Computed properties of NbW2Ge2Si4 (I4mm)

The starting structure is that of WSi2 (I4/mmm), with 1/3 of the Si replaced by Ge and 1/3 of the W replaced by Nb in one ordered arrangement.

The geometry is from r2SCAN (our DFT code, 500 eV cutoff) under symmetry constraints. Values from PBEsol (our DFT code) and the machine-learned potential MACE-MPA-0 follow a separate relaxation.

Computing times, on virtual CPUs of a shared AMD EPYC server
Method | k-points | One run
r2SCAN (our DFT code) | 10×10×10 | 1.9 min on 1 CPU
r2SCAN (VASP) | 10×10×10 | not given
PBEsol (our DFT code) | 10×10×10 | 2.5 min on 1 CPU
r2SCAN+SOC (our DFT code) | 10×10×10 | 2.2 min on 2 CPUs
SCAN+rVV10 (VASP) | 10×10×10 | not given
HSE06 (our DFT code) | 10×10×10 | 64 s on 16 CPUs
HISS (our DFT code) | 10×10×10 | 65 s on 16 CPUs
MACE-MPA-0 | n/a | under 1 s on 1 CPU
One run is the wall time to compute the 9-atom cell from scratch, at fixed geometry with those k-points, plus any analysis of its bands, orbitals and charges, which differs between methods.

The density of states is a broadened average over interpolated bands, and can be 20% or more from the value at the Fermi level itself.

Property | Method and value
Formation energy (eV/atom) | r2SCAN gives −0.228, PBEsol gives −0.373, MACE-MPA-0 gives −0.282
Volume per atom (Å³) | r2SCAN gives 14.32, PBEsol gives 14.20, MACE-MPA-0 gives 14.36
Bulk modulus (GPa) | PBEsol gives 202, MACE-MPA-0 gives 230
Density of states at E_F (states/eV per atom) | r2SCAN gives 0.22, PBEsol gives 0.23
Shear modulus (GPa) | PBEsol gives 165, MACE-MPA-0 gives 153
Debye temperature from elasticity (K) | PBEsol gives 570, MACE-MPA-0 gives 552

It has no band gap in r2SCAN, and the states at the Fermi level are mainly W d and Nb d. It has none in HSE06 or HISS either.

At 0 K, PBEsol finds no imaginary vibration at the zone centre.

The crystal is tetragonal (I4mm). Its primitive cell in POSCAR format:
NbW2Ge2Si4
1.0
3.2638 0 0
0 -3.2638 0
1.6319 -1.6319 -12.1
Si Ge Nb W
4 2 1 2
Direct
0.8841 0.8841 0.2318
0.7776 0.7776 0.4448
0.2233 0.2233 0.5533
0.5563 0.5563 0.8874
0.1139 0.1139 0.7722
0.4425 0.4425 0.1151
0.0007 0.0007 0.9985
0.3308 0.3308 0.3384
0.6708 0.6708 0.6584